Relaxed structures from a DFT study of interstitial Cu in ZrO2 (P21/c)

They can include metastable forms and reference structures, such as a clean host or a free molecule. Learned potentials proposed many of the starting structures, and made any amorphous part.

A periodic cell (CuO96Zr48, atomic moments summing to 0.8 μB), relaxed in r2SCAN:
145
Lattice="-4.2916 10.4506 -5.2504 -4.2916 -10.4506 -5.2504 -6.8758 0 10.5295" pbc="T T T"
Zr -7.711 0.227 -8.913
Cu -7.155 2.895 -8.651
O -8.789 -1.368 -7.751
O -6.927 -4.374 -7.053
O -6.978 0.764 -6.976
Zr -10.365 -0.234 -6.747
Zr -8.111 -2.844 -6.345
Zr -8.157 2.366 -6.311
O -6.368 -1.778 -6.063
O -6.38 3.486 -6.082
O -4.496 -9.166 -5.369
O -4.536 -3.95 -5.363
O -4.532 1.267 -5.373
O -4.537 6.486 -5.367
O -9.724 1.24 -5.308
O -9.201 -1.288 -5.121
O -7.362 -3.489 -4.42
O -7.363 1.735 -4.406
O -7.355 6.951 -4.436
Zr -5.626 2.822 -4.156
Zr -5.625 -7.646 -4.127
Zr -10.775 -2.407 -4.137
Zr -5.64 -2.381 -4.145
Zr -5.628 8.054 -4.14
Zr -8.539 -5.016 -3.717
Zr -3.415 -4.902 -3.735
Zr -8.551 0.207 -3.713
Zr -3.384 0.216 -3.728
Zr -8.539 5.431 -3.721
Zr -3.387 5.435 -3.728
O -6.816 -6.102 -3.431
O -11.953 -0.88 -3.433
O -6.807 -0.87 -3.435
O -6.803 4.347 -3.444
O -5.125 -9.165 -2.677
O -10.121 -3.887 -2.724
O -4.975 -3.854 -2.729
O -10.111 1.34 -2.715
O -4.957 1.34 -2.739
O -4.959 6.555 -2.739
O -4.518 -6.514 -2.494
O -9.636 -1.351 -2.491
O -4.473 -1.337 -2.505
O -9.634 3.875 -2.503
O -4.475 3.871 -2.513
O -7.802 -4.357 -1.792
O -2.629 -4.343 -1.824
O -12.922 0.874 -1.833
O -7.781 0.857 -1.796
O -2.625 0.873 -1.806
O -7.791 6.079 -1.798
Zr -6.08 -5.445 -1.5
Zr -11.205 -0.226 -1.511
Zr -6.048 -0.223 -1.514
Zr -6.046 5.002 -1.523
Zr -8.978 -2.833 -1.082
Zr -3.819 -2.824 -1.088
Zr -8.936 2.39 -1.112
Zr -3.812 2.389 -1.095
Zr -8.974 7.604 -1.09
O -7.249 -6.981 -0.8
O -12.397 -1.738 -0.794
O -7.238 -1.747 -0.807
O -2.088 -1.739 -0.814
O -7.216 3.473 -0.817
O -2.065 3.47 -0.806
O -7.25 8.677 -0.801
O -10.551 -3.96 -0.095
O -5.391 -3.959 -0.103
O -10.499 1.268 -0.113
O -5.392 1.264 -0.109
O -10.554 6.489 -0.093
O -5.395 6.48 -0.106
O -10.069 -6.494 0.133
O -4.932 -6.503 0.135
O -10.068 -1.27 0.136
O -4.913 -1.276 0.123
O -4.902 3.949 0.121
O -10.013 3.968 0.109
O -13.192 1.585 0.727
O -8.234 -8.706 0.836
O -13.378 -3.49 0.844
O -8.222 -3.488 0.837
O -8.215 1.747 0.835
O -3.069 1.721 0.823
O -8.224 6.961 0.838
Zr -6.498 -7.63 1.126
Zr -11.65 -2.39 1.129
Zr -6.484 -2.404 1.112
Zr -11.497 2.814 1.06
Zr -6.482 2.83 1.114
Zr -9.411 -5.006 1.543
Zr -9.384 0.207 1.541
Zr -4.253 0.208 1.54
Zr -9.395 5.455 1.552
O -7.678 -6.096 1.827
O -7.663 -0.877 1.819
O -2.542 -0.904 1.825
O -12.777 4.399 1.777
O -7.667 4.356 1.822
O -12.835 -0.898 1.86
O -10.982 -3.884 2.537
O -5.825 -3.893 2.521
O -10.966 1.341 2.522
O -5.835 1.34 2.518
O -10.982 6.573 2.537
O -10.49 -6.579 2.761
O -10.483 -1.351 2.758
O -5.35 -1.363 2.751
O -10.486 3.879 2.753
O -5.344 3.876 2.752
O -10.489 9.11 2.765
O -8.655 -4.357 3.469
O -3.545 0.834 3.478
O -8.645 0.863 3.463
O -8.653 6.099 3.47
Zr -6.915 -5.44 3.734
Zr -6.91 -0.223 3.74
Zr -6.917 5.005 3.744
Zr -12.069 -5.455 3.758
Zr -12.077 -0.235 3.755
Zr -12.06 5.01 3.763
Zr -9.811 -8.08 4.125
Zr -9.831 -2.821 4.162
Zr -9.83 2.384 4.168
Zr -4.688 2.386 4.161
Zr -9.839 7.625 4.181
O -8.075 -6.978 4.447
O -8.095 -1.742 4.449
O -8.102 3.48 4.452
O -6.263 1.261 5.15
O -10.879 -6.478 5.41
O -10.926 -1.267 5.39
O -5.77 -1.277 5.38
O -10.924 3.954 5.382
O -10.94 9.188 5.401
O -9.086 -3.446 6.092
O -9.081 1.74 6.09
Zr -7.338 -2.383 6.377
Zr -7.347 2.827 6.369
Zr -5.104 0.209 6.776
O -8.521 -0.866 7.085
O -8.527 4.347 7.088
O -6.677 1.338 7.777
Zr -7.772 -0.218 9.013

A periodic cell (CuO96Zr48, charge +2, atomic moments summing to 0.9 μB), relaxed in r2SCAN:
145
Lattice="-4.2916 10.4506 -5.2504 -4.2916 -10.4506 -5.2504 -6.8758 0 10.5295" pbc="T T T"
Zr -7.924 0.222 -8.828
O -8.818 -1.334 -7.726
O -6.925 -4.346 -7.064
O -6.981 0.866 -7.041
Zr -10.415 -0.219 -6.712
Zr -8.109 -2.833 -6.338
Zr -8.125 2.432 -6.318
O -6.371 -1.737 -6.11
O -6.375 3.488 -6.064
O -4.529 -3.957 -5.369
O -4.536 1.272 -5.376
O -4.528 6.501 -5.363
O -4.562 -9.168 -5.318
O -9.683 1.269 -5.341
O -9.207 -1.268 -5.141
O -7.356 -3.472 -4.43
O -7.343 1.768 -4.423
O -7.369 6.97 -4.423
Zr -10.764 -2.432 -4.165
Zr -5.609 -2.399 -4.159
Zr -5.668 -7.589 -4.146
Zr -5.607 2.849 -4.14
Zr -5.66 8.047 -4.14
Zr -8.474 0.22 -3.771
Zr -8.547 -5.007 -3.721
Zr -3.391 -5.003 -3.722
Zr -3.388 0.217 -3.725
Zr -8.545 5.441 -3.708
Zr -3.383 5.451 -3.729
O -6.763 -0.853 -3.468
O -6.813 -6.074 -3.436
O -11.909 -0.867 -3.439
O -6.805 4.361 -3.437
O -10.072 1.334 -2.756
O -5.065 -9.057 -2.675
O -10.118 -3.891 -2.721
O -4.965 -3.879 -2.737
O -4.956 1.351 -2.736
O -4.958 6.581 -2.735
O -9.532 -1.394 -2.558
O -4.481 -6.56 -2.51
O -4.465 -1.347 -2.511
O -9.641 3.869 -2.496
O -4.472 3.893 -2.509
O -7.786 -4.377 -1.795
O -2.633 -4.356 -1.81
O -7.795 0.843 -1.799
O -2.634 0.88 -1.8
O -7.794 6.09 -1.793
Zr -10.965 -0.222 -1.656
O -12.894 0.835 -1.703
Zr -6.052 -5.444 -1.51
Zr -6.043 -0.221 -1.518
Zr -6.054 5.009 -1.523
Zr -8.93 -2.862 -1.085
Zr -3.825 -2.833 -1.102
Zr -8.939 2.403 -1.091
Zr -3.833 2.398 -1.096
Zr -8.991 7.602 -1.09
O -7.243 -6.978 -0.8
O -7.216 -1.757 -0.816
O -12.39 -1.656 -0.796
O -2.081 -1.75 -0.816
O -7.231 3.481 -0.808
O -2.095 3.494 -0.815
O -7.256 8.684 -0.808
O -5.394 -3.96 -0.105
O -10.551 -3.95 -0.091
O -10.54 1.247 -0.121
O -5.404 1.267 -0.104
O -10.556 6.487 -0.088
O -5.394 6.491 -0.107
Cu -12.875 0.007 0.027
O -10.071 -6.493 0.139
O -4.913 -6.491 0.126
O -10.035 -1.283 0.086
O -4.903 -1.267 0.124
O -10.069 3.951 0.133
O -4.914 3.96 0.124
O -13.353 -3.464 0.833
O -8.211 -3.494 0.834
O -13.377 1.663 0.848
O -8.226 1.75 0.835
O -3.091 1.757 0.835
O -8.223 6.963 0.833
O -8.228 -8.714 0.878
Zr -6.49 -7.617 1.106
Zr -11.586 -2.453 1.127
Zr -6.475 -2.398 1.116
Zr -6.483 2.833 1.122
Zr -11.607 2.853 1.13
Zr -9.388 -5.016 1.546
Zr -9.385 0.213 1.532
Zr -4.265 0.221 1.537
Zr -9.399 5.449 1.544
O -7.673 -6.104 1.833
O -7.672 -0.879 1.82
O -12.869 -0.831 1.752
O -2.513 -0.843 1.818
O -12.836 4.321 1.835
O -7.674 4.356 1.83
O -10.968 -3.889 2.536
O -5.835 -3.892 2.529
O -10.99 1.341 2.517
O -5.842 1.347 2.532
O -10.982 6.569 2.541
O -10.541 -1.348 2.734
O -10.506 -6.56 2.762
O -5.351 -1.351 2.756
O -10.492 3.884 2.759
O -5.343 3.879 2.757
O -10.484 9.111 2.783
O -8.657 -4.363 3.472
O -8.666 0.86 3.458
O -3.544 0.854 3.487
O -8.638 6.132 3.464
Zr -6.923 -5.45 3.748
Zr -6.92 -0.216 3.745
Zr -6.917 5.003 3.741
Zr -12.086 -5.434 3.753
Zr -12.073 -0.188 3.753
Zr -12.075 5.004 3.756
Zr -9.888 -7.996 4.172
Zr -9.829 -2.825 4.175
Zr -9.826 2.396 4.17
Zr -4.699 2.399 4.179
Zr -9.866 7.601 4.17
O -8.121 -6.984 4.467
O -8.099 -1.743 4.456
O -8.097 3.481 4.453
O -6.26 1.258 5.174
O -10.924 -6.5 5.39
O -10.924 -1.258 5.375
O -5.771 -1.271 5.396
O -10.919 3.965 5.387
O -10.936 9.203 5.42
O -9.086 -3.48 6.096
O -9.084 1.743 6.094
Zr -7.357 -2.395 6.38
Zr -7.354 2.826 6.374
Zr -5.11 0.189 6.798
O -8.518 -0.86 7.092
O -8.527 4.363 7.077
O -6.641 1.349 7.816
Zr -7.797 -0.213 9.018

A periodic cell (CuO48Zr24, charge +3), relaxed in HSE06:
73
Lattice="6.0144 -5.2253 -5.2696 6.0144 5.2253 -5.2696 3.4302 0 10.5104" pbc="T T T"
O 8.502 0.919 -7.076
Zr 10.162 -0.228 -6.748
O 9.024 -1.768 -6.056
O 10.919 1.268 -5.361
O 6.255 -1.275 -5.195
O 11.384 -1.281 -5.15
O 6.22 3.981 -5.129
O 8.122 -3.668 -4.503
O 8.149 1.76 -4.501
Zr 9.899 -2.387 -4.166
Zr 9.913 2.742 -4.172
Zr 7.011 0.221 -3.807
Zr 12.102 0.194 -3.736
Zr 6.615 -5.023 -3.586
O 8.67 -0.928 -3.479
O 5.406 1.336 -2.803
O 10.514 1.319 -2.761
O 5.234 -3.845 -2.683
O 5.924 -1.388 -2.602
O 10.984 -1.363 -2.528
O 5.752 3.883 -2.483
O 7.628 -4.381 -1.861
O 7.673 0.844 -1.862
O 12.834 0.874 -1.839
Zr 4.542 -0.209 -1.7
O 2.567 0.798 -1.634
Zr 9.406 -0.237 -1.537
Zr 14.531 -0.221 -1.548
Zr 6.523 -2.845 -1.072
Zr 6.54 2.397 -1.113
O 8.241 3.495 -0.902
O 8.236 -1.763 -0.823
O 3.037 -1.566 -0.785
O 4.939 1.238 -0.158
O 10.062 1.266 -0.147
Cu 2.571 -0.005 -0.009
O 5.415 -1.294 0.051
O 10.541 -1.273 0.101
O 7.257 -3.508 0.799
O 7.243 1.751 0.775
O 12.365 1.758 0.779
Zr 8.975 -2.394 1.083
Zr 8.972 2.824 1.067
Zr 6.072 0.214 1.502
Zr 11.197 0.229 1.491
O 2.576 -0.807 1.616
O 7.768 -0.882 1.795
O 12.932 -0.85 1.816
O 7.807 4.343 1.81
O 9.708 -3.878 2.525
O 4.468 1.333 2.484
O 9.62 1.356 2.483
O 4.879 -1.354 2.7
O 10.089 -1.326 2.716
O 10.121 3.886 2.739
O 6.781 0.874 3.415
Zr 3.398 -0.168 3.717
Zr 8.501 -0.201 3.691
Zr 5.614 -2.838 4.141
Zr 10.69 -2.749 4.127
Zr 10.704 2.38 4.12
Zr 5.617 2.395 4.157
O 7.333 -1.726 4.425
O 7.347 3.466 4.449
O 4.05 1.247 5.13
O 9.219 1.274 5.105
O 9.173 -3.938 5.175
O 4.524 -1.254 5.364
O 6.346 1.726 6.127
Zr 8.065 -2.387 6.297
Zr 8.049 2.822 6.337
Zr 5.176 0.162 6.777
O 6.962 -0.849 7.083

A periodic cell (CuO48Zr24, charge +2, net moment 1 μB), relaxed in HSE06:
73
Lattice="6.0144 -5.2253 -5.2696 6.0144 5.2253 -5.2696 3.4302 0 10.5104" pbc="T T T"
O 8.535 0.901 -7.059
Zr 10.214 -0.219 -6.731
Zr 7.317 -2.767 -6.36
Zr 7.348 2.398 -6.369
O 9.065 -1.747 -6.04
O 10.952 1.273 -5.341
O 6.285 -1.257 -5.171
O 11.412 -1.273 -5.124
O 6.266 3.992 -5.104
O 8.172 1.765 -4.47
O 8.117 -3.568 -4.441
Zr 9.922 2.784 -4.151
Zr 9.89 -2.38 -4.142
Zr 7.024 0.236 -3.781
Zr 12.118 0.208 -3.715
Zr 6.704 -5.004 -3.562
O 8.703 -0.882 -3.453
O 5.428 1.348 -2.782
O 5.283 -3.838 -2.669
O 10.54 1.341 -2.738
O 5.94 -1.372 -2.574
O 11.005 -1.348 -2.503
O 5.795 3.893 -2.461
O 7.656 -4.369 -1.797
O 7.697 0.862 -1.83
O 12.856 0.877 -1.813
Zr 4.519 -0.206 -1.682
O 2.594 0.846 -1.714
Zr 9.433 -0.217 -1.515
Zr 14.566 -0.209 -1.528
Zr 6.554 2.404 -1.082
Zr 6.539 -2.827 -1.047
O 8.263 -1.749 -0.806
O 3.105 -1.637 -0.799
O 8.262 3.497 -0.844
O 4.954 1.248 -0.136
O 10.095 1.277 -0.123
Cu 2.609 0.012 0.016
O 5.446 -1.273 0.083
O 10.572 -1.261 0.121
O 7.275 -3.482 0.835
O 7.268 1.761 0.806
O 12.405 1.764 0.803
Zr 9.003 -2.384 1.104
Zr 9.005 2.841 1.096
Zr 6.101 0.226 1.527
Zr 11.234 0.234 1.514
O 2.616 -0.827 1.742
O 7.812 -0.859 1.811
O 12.968 -0.847 1.83
O 7.831 4.358 1.83
O 9.711 -3.866 2.539
O 4.501 1.344 2.509
O 9.663 1.366 2.502
O 4.942 -1.341 2.73
O 10.128 -1.323 2.737
O 10.152 3.899 2.761
O 6.823 0.885 3.437
Zr 3.42 -0.185 3.736
Zr 8.549 -0.191 3.714
Zr 5.649 -2.825 4.164
Zr 5.648 2.401 4.173
O 7.378 -1.726 4.433
O 7.384 3.482 4.462
O 9.257 1.289 5.123
O 9.207 -3.937 5.185
O 4.081 1.264 5.152
O 4.557 -1.248 5.387
O 6.391 1.743 6.111
Zr 8.114 -2.382 6.315
Zr 8.098 2.837 6.351
Zr 5.218 0.202 6.803
O 6.995 -0.842 7.066

A periodic cell (CuO48Zr24, charge +1), relaxed in HSE06:
73
Lattice="6.0144 -5.2253 -5.2696 6.0144 5.2253 -5.2696 3.4302 0 10.5104" pbc="T T T"
O 8.541 0.878 -7.087
Zr 10.252 -0.212 -6.784
Zr 7.366 -2.819 -6.372
Zr 7.374 2.405 -6.365
O 9.092 -1.731 -6.046
O 10.962 1.264 -5.378
O 6.27 -1.252 -5.169
O 11.422 -1.261 -5.137
O 6.247 3.964 -5.129
O 8.142 1.737 -4.476
O 8.044 -3.4 -4.374
Zr 9.889 2.789 -4.193
Zr 9.861 -2.267 -4.124
Zr 6.945 0.244 -3.756
Zr 6.804 -5.019 -3.679
Zr 12.12 0.235 -3.734
O 8.684 -0.807 -3.442
O 5.375 1.342 -2.759
O 10.541 1.355 -2.753
O 5.326 -3.877 -2.733
O 5.872 -1.369 -2.569
O 10.991 -1.315 -2.508
O 5.809 3.884 -2.495
O 7.677 -4.381 -1.823
O 2.564 0.873 -1.797
O 7.679 0.884 -1.821
O 12.859 0.888 -1.838
Zr 4.326 -0.264 -1.645
Zr 9.416 -0.191 -1.515
Zr 14.569 -0.222 -1.543
Zr 6.533 -2.829 -1.102
Zr 6.514 2.395 -1.094
O 3.113 -1.744 -0.829
O 8.262 -1.748 -0.834
O 8.225 3.484 -0.812
O 4.894 1.228 -0.113
O 10.086 1.281 -0.126
O 5.467 -1.3 0.082
O 10.564 -1.262 0.112
Cu 3.333 0.362 0.702
O 7.281 -3.485 0.8
O 7.24 1.747 0.799
O 12.417 1.738 0.78
Zr 9.005 -2.392 1.091
Zr 8.988 2.828 1.102
Zr 6.113 0.203 1.54
Zr 11.234 0.225 1.513
O 2.57 -0.955 1.84
O 7.821 -0.871 1.808
O 12.954 -0.873 1.812
O 7.812 4.348 1.82
O 9.673 -3.877 2.51
O 9.658 1.348 2.498
O 4.493 1.374 2.51
O 4.949 -1.325 2.736
O 10.136 -1.346 2.737
O 10.132 3.887 2.747
O 6.827 0.875 3.43
Zr 8.57 -0.208 3.72
Zr 3.397 -0.226 3.773
Zr 5.65 -2.826 4.155
Zr 5.643 2.398 4.16
O 7.374 -1.732 4.426
O 7.366 3.487 4.444
O 9.224 -3.955 5.138
O 4.073 1.26 5.146
O 9.234 1.281 5.129
O 4.532 -1.265 5.383
O 6.389 1.735 6.065
Zr 8.133 -2.396 6.312
Zr 8.102 2.826 6.347
Zr 5.205 0.22 6.797
O 6.944 -0.881 7.041

A periodic cell (CuO48Zr24, net moment 1 μB), relaxed in HSE06:
73
Lattice="6.0144 -5.2253 -5.2696 6.0144 5.2253 -5.2696 3.4302 0 10.5104" pbc="T T T"
O 8.478 0.86 -7.092
Zr 10.235 -0.211 -6.815
Zr 7.357 -2.856 -6.442
Zr 7.332 2.41 -6.4
O 9.076 -1.76 -6.1
O 10.883 1.245 -5.363
O 6.273 -1.254 -5.157
O 11.439 -1.269 -5.198
O 6.212 3.973 -5.173
O 8.269 -3.657 -4.604
O 8.075 1.78 -4.481
Zr 9.955 -2.422 -4.266
Zr 9.82 2.847 -4.175
Zr 12.069 0.23 -3.757
Zr 6.884 0.321 -3.788
O 8.683 -0.839 -3.531
Cu 7.424 -2.331 -3.45
O 10.491 1.343 -2.764
O 5.339 1.371 -2.8
O 5.171 -3.94 -2.722
O 10.968 -1.35 -2.564
O 5.756 -1.288 -2.526
O 5.79 3.878 -2.544
O 2.528 0.899 -1.915
O 7.674 0.876 -1.883
O 12.828 0.887 -1.866
O 7.617 -4.451 -1.775
Zr 4.214 -0.219 -1.556
Zr 9.405 -0.219 -1.561
Zr 14.55 -0.215 -1.574
Zr 6.51 2.398 -1.159
Zr 6.431 -2.855 -1.1
O 8.195 -1.733 -0.858
O 3.042 -1.726 -0.825
O 8.235 3.45 -0.841
O 4.959 1.272 -0.177
O 10.059 1.256 -0.155
O 5.358 -1.269 0.105
O 10.524 -1.273 0.068
O 7.234 -3.492 0.788
O 7.235 1.733 0.774
O 12.383 1.715 0.762
Zr 8.961 -2.401 1.043
Zr 8.955 2.828 1.068
Zr 6.069 0.201 1.494
Zr 11.188 0.215 1.494
Zr 0.865 0.231 1.569
O 2.61 -0.901 1.829
O 7.783 -0.886 1.788
O 12.886 -0.901 1.793
O 7.775 4.344 1.791
O 9.638 -3.89 2.451
O 4.5 1.336 2.463
O 9.618 1.343 2.467
O 4.962 -1.352 2.724
O 10.093 -1.361 2.705
O 10.1 3.884 2.71
O 6.816 0.869 3.398
Zr 3.373 -0.234 3.699
Zr 8.532 -0.227 3.694
Zr 5.618 -2.835 4.138
Zr 5.624 2.383 4.115
O 7.357 -1.741 4.428
O 7.329 3.505 4.41
O 9.231 -3.936 5.095
O 4.046 1.268 5.09
O 9.191 1.282 5.092
O 4.519 -1.279 5.348
O 6.375 1.726 6.002
Zr 8.098 -2.417 6.336
Zr 8.077 2.863 6.317
Zr 5.193 0.212 6.728
O 6.898 -0.895 7.047

A periodic cell (CuO48Zr24, charge -1), relaxed in HSE06:
73
Lattice="6.0144 -5.2253 -5.2696 6.0144 5.2253 -5.2696 3.4302 0 10.5104" pbc="T T T"
O 8.456 0.851 -7.078
Zr 10.239 -0.207 -6.799
Zr 7.317 2.404 -6.382
O 9.073 -1.759 -6.1
O 10.875 1.252 -5.361
O 11.446 -1.267 -5.199
O 6.289 -1.236 -5.179
O 6.201 3.981 -5.173
O 8.361 -3.743 -4.694
O 8.063 1.764 -4.464
Zr 9.959 -2.439 -4.28
Zr 9.818 2.841 -4.164
Zr 4.734 -2.416 -4.13
Zr 6.868 0.291 -3.761
Zr 12.078 0.252 -3.78
Zr 6.888 -4.935 -3.672
Cu 7.468 -2.392 -3.513
O 8.679 -0.868 -3.531
O 10.493 1.337 -2.761
O 5.343 1.402 -2.798
O 5.094 -3.957 -2.697
O 10.976 -1.351 -2.569
O 5.654 -1.193 -2.471
O 5.786 3.889 -2.536
O 2.521 0.938 -1.972
O 7.682 0.868 -1.879
O 12.836 0.895 -1.881
O 7.601 -4.49 -1.728
Zr 9.422 -0.223 -1.564
Zr 14.558 -0.212 -1.576
Zr 4.159 -0.199 -1.516
Zr 6.428 -2.82 -1.177
Zr 6.514 2.403 -1.17
O 8.199 -1.717 -0.86
O 3.009 -1.723 -0.798
O 8.249 3.426 -0.842
O 4.993 1.279 -0.183
O 10.069 1.255 -0.151
O 5.338 -1.264 0.129
O 10.528 -1.272 0.064
O 7.232 -3.477 0.77
O 7.243 1.73 0.78
O 12.405 1.699 0.764
Zr 8.952 -2.405 1.032
Zr 8.955 2.826 1.073
Zr 6.07 0.194 1.492
Zr 11.199 0.224 1.498
O 2.614 -0.906 1.848
O 7.781 -0.89 1.791
O 12.873 -0.915 1.801
O 7.779 4.35 1.777
O 9.626 -3.891 2.439
O 4.504 1.328 2.46
O 9.613 1.343 2.469
O 4.972 -1.361 2.74
O 10.089 -1.364 2.697
O 10.095 3.882 2.715
O 6.818 0.869 3.398
Zr 3.367 -0.242 3.701
Zr 8.534 -0.23 3.698
Zr 10.781 -2.854 4.066
Zr 5.629 2.385 4.109
Zr 5.644 -2.836 4.158
O 7.372 -1.736 4.444
O 7.326 3.516 4.401
O 9.232 -3.933 5.077
O 4.049 1.272 5.079
O 9.18 1.28 5.099
O 4.515 -1.282 5.348
O 6.384 1.727 5.981
Zr 8.088 2.878 6.322
Zr 5.204 0.213 6.711
O 6.865 -0.907 7.053

A periodic cell (CuO48Zr24, charge +3), relaxed in DD-RSH-CAM:
73
Lattice="6.0144 -5.2253 -5.2696 6.0144 5.2253 -5.2696 3.4302 0 10.5104" pbc="T T T"
O 8.518 0.932 -7.102
Zr 10.162 -0.229 -6.749
O 9.007 -1.743 -6.03
O 10.934 1.273 -5.368
O 6.239 -1.279 -5.188
O 11.366 -1.285 -5.138
O 6.205 3.984 -5.122
O 8.127 -3.681 -4.523
O 8.166 1.736 -4.527
Zr 9.888 -2.381 -4.161
Zr 9.913 2.742 -4.174
Zr 7.011 0.223 -3.807
Zr 12.104 0.194 -3.736
Zr 6.621 -5.017 -3.585
O 8.654 -0.94 -3.453
O 5.409 1.331 -2.808
O 10.533 1.318 -2.771
O 5.245 -3.847 -2.692
O 5.914 -1.386 -2.594
O 10.965 -1.364 -2.513
O 5.75 3.888 -2.478
O 7.645 -4.36 -1.885
O 7.691 0.875 -1.892
O 12.852 0.901 -1.868
Zr 4.537 -0.215 -1.701
O 2.56 0.791 -1.623
Zr 9.4 -0.237 -1.536
Zr 14.523 -0.224 -1.546
Zr 6.527 -2.848 -1.073
Zr 6.543 2.394 -1.114
O 8.223 3.521 -0.879
O 8.217 -1.734 -0.795
O 3.032 -1.552 -0.764
O 4.954 1.235 -0.165
O 10.078 1.267 -0.159
Cu 2.571 -0.004 -0.009
O 5.408 -1.301 0.061
O 10.525 -1.275 0.114
O 7.261 1.724 0.744
O 7.277 -3.538 0.77
O 12.385 1.728 0.75
Zr 8.97 -2.392 1.086
Zr 8.967 2.827 1.067
Zr 6.081 0.217 1.501
Zr 11.203 0.23 1.49
O 2.583 -0.799 1.606
O 7.75 -0.909 1.823
O 12.913 -0.881 1.845
O 7.786 4.312 1.839
O 9.729 -3.881 2.515
O 4.484 1.33 2.472
O 9.638 1.357 2.467
O 4.859 -1.351 2.71
O 10.07 -1.325 2.725
O 10.105 3.889 2.752
O 6.802 0.906 3.386
Zr 3.396 -0.166 3.721
Zr 8.498 -0.202 3.691
Zr 5.618 -2.841 4.138
Zr 10.69 -2.748 4.129
Zr 10.715 2.374 4.115
Zr 5.621 2.392 4.157
O 7.312 -1.695 4.454
O 7.328 3.494 4.48
O 4.066 1.252 5.115
O 9.236 1.278 5.093
O 9.18 -3.931 5.164
O 4.509 -1.259 5.379
O 6.364 1.699 6.104
Zr 8.061 -2.384 6.297
Zr 8.045 2.825 6.338
Zr 5.178 0.159 6.773
O 6.944 -0.871 7.108

A periodic cell (CuO48Zr24, charge +2, net moment 1 μB), relaxed in DD-RSH-CAM:
73
Lattice="6.0144 -5.2253 -5.2696 6.0144 5.2253 -5.2696 3.4302 0 10.5104" pbc="T T T"
O 8.551 0.918 -7.09
Zr 10.205 -0.222 -6.726
Zr 7.317 -2.768 -6.359
Zr 7.362 2.394 -6.377
O 9.044 -1.72 -6.01
O 10.967 1.273 -5.348
O 6.27 -1.257 -5.164
O 11.391 -1.278 -5.108
O 6.262 3.997 -5.089
O 8.121 -3.583 -4.457
O 8.194 1.738 -4.501
Zr 9.921 2.785 -4.152
Zr 9.876 -2.376 -4.133
Zr 7.033 0.239 -3.786
Zr 12.123 0.209 -3.715
Zr 6.705 -5 -3.55
O 8.687 -0.9 -3.422
O 5.437 1.34 -2.794
O 10.557 1.34 -2.751
O 5.294 -3.842 -2.676
O 5.929 -1.368 -2.568
O 10.987 -1.346 -2.488
O 5.785 3.902 -2.449
O 7.716 0.895 -1.86
O 7.669 -4.341 -1.818
O 12.876 0.903 -1.842
Zr 4.518 -0.21 -1.693
O 2.594 0.852 -1.721
Zr 9.427 -0.217 -1.512
Zr 14.564 -0.212 -1.524
Zr 6.555 2.4 -1.081
Zr 6.54 -2.826 -1.042
O 8.241 -1.717 -0.776
O 3.101 -1.622 -0.783
O 8.24 3.524 -0.817
O 4.959 1.243 -0.151
O 10.112 1.28 -0.135
Cu 2.609 0.012 0.017
O 5.432 -1.276 0.091
O 10.555 -1.263 0.134
O 7.294 -3.511 0.808
O 7.284 1.734 0.777
O 12.427 1.733 0.774
Zr 8.997 -2.38 1.105
Zr 8.999 2.844 1.097
Zr 6.103 0.229 1.523
Zr 11.24 0.234 1.51
O 2.616 -0.833 1.749
O 7.792 -0.886 1.84
O 12.95 -0.88 1.86
O 7.812 4.328 1.861
O 9.725 -3.864 2.527
O 4.516 1.342 2.495
O 9.681 1.363 2.487
O 4.928 -1.344 2.741
O 10.111 -1.322 2.75
O 10.136 3.901 2.775
O 6.842 0.914 3.407
Zr 3.415 -0.189 3.731
Zr 8.545 -0.192 3.714
Zr 5.656 -2.829 4.163
Zr 5.653 2.398 4.171
O 7.36 -1.698 4.461
O 7.368 3.509 4.491
O 4.098 1.267 5.137
O 9.278 1.294 5.107
O 9.221 -3.934 5.177
O 4.541 -1.25 5.402
O 6.413 1.715 6.084
Zr 8.114 -2.383 6.31
Zr 8.098 2.841 6.35
Zr 5.223 0.206 6.807
O 6.983 -0.87 7.088

A periodic cell (CuO48Zr24, charge +1), relaxed in DD-RSH-CAM:
73
Lattice="6.0144 -5.2253 -5.2696 6.0144 5.2253 -5.2696 3.4302 0 10.5104" pbc="T T T"
O 8.565 0.915 -7.119
Zr 10.247 -0.212 -6.783
Zr 7.37 -2.824 -6.37
Zr 7.383 2.406 -6.369
O 9.071 -1.696 -6.02
O 10.972 1.268 -5.385
O 6.25 -1.254 -5.157
O 11.403 -1.263 -5.122
O 6.228 3.963 -5.113
O 8.163 1.708 -4.506
O 8.055 -3.423 -4.406
Zr 9.883 2.788 -4.181
Zr 9.852 -2.269 -4.124
Zr 6.951 0.244 -3.764
Zr 6.814 -5.017 -3.678
Zr 12.126 0.234 -3.734
O 8.663 -0.838 -3.412
O 5.392 1.338 -2.78
O 10.556 1.35 -2.764
O 5.343 -3.883 -2.744
O 5.854 -1.362 -2.555
O 10.968 -1.318 -2.496
O 5.798 3.89 -2.484
O 7.702 0.92 -1.857
O 12.877 0.916 -1.868
O 7.693 -4.35 -1.846
O 2.581 0.903 -1.83
Zr 4.324 -0.259 -1.649
Zr 9.409 -0.197 -1.511
Zr 14.562 -0.225 -1.539
Zr 6.531 -2.831 -1.095
Zr 6.52 2.392 -1.095
O 3.09 -1.693 -0.786
O 8.233 -1.713 -0.798
O 8.205 3.515 -0.777
O 4.932 1.227 -0.139
O 10.104 1.282 -0.141
O 5.437 -1.302 0.104
O 10.545 -1.267 0.127
Cu 3.346 0.342 0.691
O 12.435 1.707 0.75
O 7.298 -3.517 0.773
O 7.269 1.711 0.769
Zr 8.998 -2.391 1.095
Zr 8.984 2.83 1.106
Zr 6.123 0.205 1.536
Zr 11.24 0.226 1.511
O 7.803 -0.901 1.84
O 12.933 -0.904 1.843
O 2.569 -0.972 1.87
O 7.79 4.315 1.854
O 9.689 -3.879 2.496
O 9.676 1.345 2.485
O 4.509 1.364 2.481
O 4.937 -1.326 2.754
O 10.119 -1.344 2.753
O 10.114 3.891 2.761
O 6.848 0.905 3.398
Zr 8.566 -0.211 3.724
Zr 3.391 -0.231 3.771
Zr 5.658 -2.829 4.153
Zr 5.646 2.392 4.152
O 7.355 -1.703 4.458
O 7.342 3.516 4.474
O 9.235 -3.954 5.127
O 4.088 1.264 5.13
O 9.255 1.287 5.112
O 4.514 -1.268 5.399
O 6.408 1.704 6.032
Zr 8.128 -2.398 6.313
Zr 8.095 2.83 6.346
Zr 5.21 0.224 6.794
O 6.927 -0.912 7.071
